Relaxed structures: Sr3Ir2O7

A uniaxial stress strained Sr3Ir2O7 along [100]. Positive strain is tensile. Indices refer to the conventional cell of the ordered crystal (Ccce). The atoms and the rest of the lattice relaxed, so that the only stress is the imposed one.

Sr3Ir2O7 (Ccce), -2% uniaxial strain along [100], relaxed in r2SCAN:
{"group": "Ccce", "origin": 2, "cell": {"a": 5.392, "b": 21.025, "c": 5.566}, "sites": [["Ir", "8f", 0, 0.1528, 0.75], ["O", "4b", 0, 0.25, 0.75], ["O", "8f", 0, 0.0563, 0.75], ["O", "16i", 0.1883, 0.1534, 0.0579], ["Sr", "4a", 0, 0.25, 0.25], ["Sr", "8f", 0, 0.0626, 0.25]]}

Sr3Ir2O7 (Ccce), -2% uniaxial strain along [100], relaxed in PBEsol:
{"group": "Ccce", "origin": 2, "cell": {"a": 5.36, "b": 20.92, "c": 5.536}, "sites": [["Ir", "8f", 0, 0.1527, 0.75], ["O", "4b", 0, 0.25, 0.75], ["O", "8f", 0, 0.0561, 0.75], ["O", "16i", 0.1853, 0.1533, 0.0606], ["Sr", "4a", 0, 0.25, 0.25], ["Sr", "8f", 0, 0.0622, 0.25]]}

Sr3Ir2O7 (Ccce), -1% uniaxial strain along [100], relaxed in r2SCAN:
{"group": "Ccce", "origin": 2, "cell": {"a": 5.447, "b": 20.987, "c": 5.535}, "sites": [["Ir", "8f", 0, 0.1528, 0.75], ["O", "4b", 0, 0.25, 0.75], ["O", "8f", 0, 0.0563, 0.75], ["O", "16i", 0.1899, 0.1534, 0.0582], ["Sr", "4a", 0, 0.25, 0.25], ["Sr", "8f", 0, 0.0627, 0.25]]}

Sr3Ir2O7 (Ccce), -1% uniaxial strain along [100], relaxed in PBEsol:
{"group": "Ccce", "origin": 2, "cell": {"a": 5.415, "b": 20.89, "c": 5.501}, "sites": [["Ir", "8f", 0, 0.1527, 0.75], ["O", "4b", 0, 0.25, 0.75], ["O", "8f", 0, 0.056, 0.75], ["O", "16i", 0.1871, 0.1533, 0.0609], ["Sr", "4a", 0, 0.25, 0.25], ["Sr", "8f", 0, 0.0623, 0.25]]}

Sr3Ir2O7 (Ccce), +1% uniaxial strain along [100], relaxed in r2SCAN:
{"group": "Ccce", "origin": 2, "cell": {"a": 5.557, "b": 20.914, "c": 5.476}, "sites": [["Ir", "8f", 0, 0.1529, 0.75], ["O", "4b", 0, 0.25, 0.75], ["O", "8f", 0, 0.0562, 0.75], ["O", "16i", 0.1929, 0.1535, 0.0588], ["Sr", "4a", 0, 0.25, 0.25], ["Sr", "8f", 0, 0.063, 0.25]]}

Sr3Ir2O7 (Ccce), +1% uniaxial strain along [100], relaxed in PBEsol:
{"group": "Ccce", "origin": 2, "cell": {"a": 5.524, "b": 20.829, "c": 5.435}, "sites": [["Ir", "8f", 0, 0.1527, 0.75], ["O", "4b", 0, 0.25, 0.75], ["O", "8f", 0, 0.056, 0.75], ["O", "16i", 0.1901, 0.1534, 0.0619], ["Sr", "4a", 0, 0.25, 0.25], ["Sr", "8f", 0, 0.0625, 0.25]]}

Sr3Ir2O7 (Ccce), +2% uniaxial strain along [100], relaxed in r2SCAN:
{"group": "Ccce", "origin": 2, "cell": {"a": 5.612, "b": 20.878, "c": 5.447}, "sites": [["Ir", "8f", 0, 0.1529, 0.75], ["O", "4b", 0, 0.25, 0.75], ["O", "8f", 0, 0.0562, 0.75], ["O", "16i", 0.1943, 0.1535, 0.0591], ["Sr", "4a", 0, 0.25, 0.25], ["Sr", "8f", 0, 0.0631, 0.25]]}

Sr3Ir2O7 (Ccce), +2% uniaxial strain along [100], relaxed in PBEsol:
{"group": "Ccce", "origin": 2, "cell": {"a": 5.579, "b": 20.793, "c": 5.406}, "sites": [["Ir", "8f", 0, 0.1528, 0.75], ["O", "4b", 0, 0.25, 0.75], ["O", "8f", 0, 0.056, 0.75], ["O", "16i", 0.1914, 0.1533, 0.0625], ["Sr", "4a", 0, 0.25, 0.25], ["Sr", "8f", 0, 0.0626, 0.25]]}

Sr3Ir2O7 (Ccce), +2% uniaxial strain along [100], other dimensions held, relaxed in r2SCAN:
{"group": "Ccce", "origin": 2, "cell": {"a": 5.612, "b": 20.948, "c": 5.502}, "sites": [["Ir", "8f", 0, 0.1531, 0.75], ["O", "4b", 0, 0.25, 0.75], ["O", "8f", 0, 0.0565, 0.75], ["O", "16i", 0.1943, 0.1536, 0.0579], ["Sr", "4a", 0, 0.25, 0.25], ["Sr", "8f", 0, 0.0635, 0.25]]}

Sr3Ir2O7 (Ccce), +2% uniaxial strain along [100], other dimensions held, relaxed in PBEsol:
{"group": "Ccce", "origin": 2, "cell": {"a": 5.579, "b": 20.855, "c": 5.469}, "sites": [["Ir", "8f", 0, 0.153, 0.75], ["O", "4b", 0, 0.25, 0.75], ["O", "8f", 0, 0.0564, 0.75], ["O", "16i", 0.1915, 0.1534, 0.0609], ["Sr", "4a", 0, 0.25, 0.25], ["Sr", "8f", 0, 0.063, 0.25]]}
